SmMoFe11 (Imm2)

The starting structure is Materials Project mp-1219069.

Method
VASP relaxed the atoms and the lattice in PBE, with PBE PAW potentials (Fe_pv, Mo_pv, Sm_3), a 520 eV cutoff, Gaussian smearing of 0.1 eV and 6×6×6 k-points along the computed cell's own vectors. The spins are collinear and spin–orbit coupling is left out, so no moment has an orbital part. An atom's moment is the part within a sphere round it, so the atoms' moments needn't add up to the cell's. In a test, such moments on V to Ni lay typically 0.2 to 0.4 μB from measured ordered moments. In a test, a search of spin orders like the one below ended with antiparallel spins for three in four known antiferromagnets, and with parallel ones for seven in eight ferromagnets.

Computing times, on virtual CPUs of a shared server
Method | k-points | Work | Runs | Total CPU time
PBE (VASP) | 6×6×6 | 1 cell of 13 atoms, relaxed | 7 | 27 h
A total includes any relaxation, mostly from another method's geometry, and further runs for band edges, spin states, other properties or references, whose cells and meshes can differ.

The 4f electrons of Sm are frozen in the core, as in Sm³⁺, so no computed moment includes theirs. By Hund's rules the free ion has 0.71 μB, from spin and orbit together, and a crystal's field can lower that. The PBE formation energy is against the pure elements, each relaxed by the same method, and has no fitted corrections. In a test on known compounds, such values lay typically 0.05 eV per atom from measured enthalpies, and over 0.18 in one case of ten. It doesn't show whether the crystal is stable against other compounds.

Structure
The crystal is orthorhombic, Imm2 (No. 44), with a = 4.693 Å, b = 8.484 Å, c = 8.559 Å. These and the sites are of the conventional cell, and the computed one has 13 atoms.

Element | Site | Position | Spin moment in PBE, without the 4f electrons of Sm (μB)
Fe | 2b | 1/2, 0, 0.2351 | 2.24
Fe | 2b | 0, 1/2, 0.2678 | 1.98
Fe | 4d | 0, 0.2761, 0.4984 | 2.21
Fe | 8e | 0.2495, 0.2498, 0.2512 | 1.76
Fe | 2a | 0, 0, 0.3594 | 1.96
Fe | 4d | 0, 0.3587, 0.9996 | 2.45
Mo | 2a | 0, 0, 0.6307 | −0.86
Sm | 2a | 0, 0, 0.0062 | −0.25

Results
Property | Method and value
Net spin moment of the 13-atom cell, without the 4f electrons of Sm | PBE gives 20.90 μB
Formation energy | PBE gives 0.006 eV/atom
Volume | PBE gives 13.11 Å³ per atom

In PBE the state given has antiparallel spins that don't cancel, and no gap or one of under 0.1 eV. Its spins started with sizes of 3 μB on Fe. The crystal was first relaxed from a start with parallel spins, and two other patterns of signs were then tried at that geometry. The first state is the one given. The nearest other had antiparallel spins that cancel, and lay 25 meV per atom of Fe above it. An order that wasn't tried may lie lower. The relaxation kept the symmetry of the atoms and their starting spins. Any distortions of under 0.02 Å were then averaged out.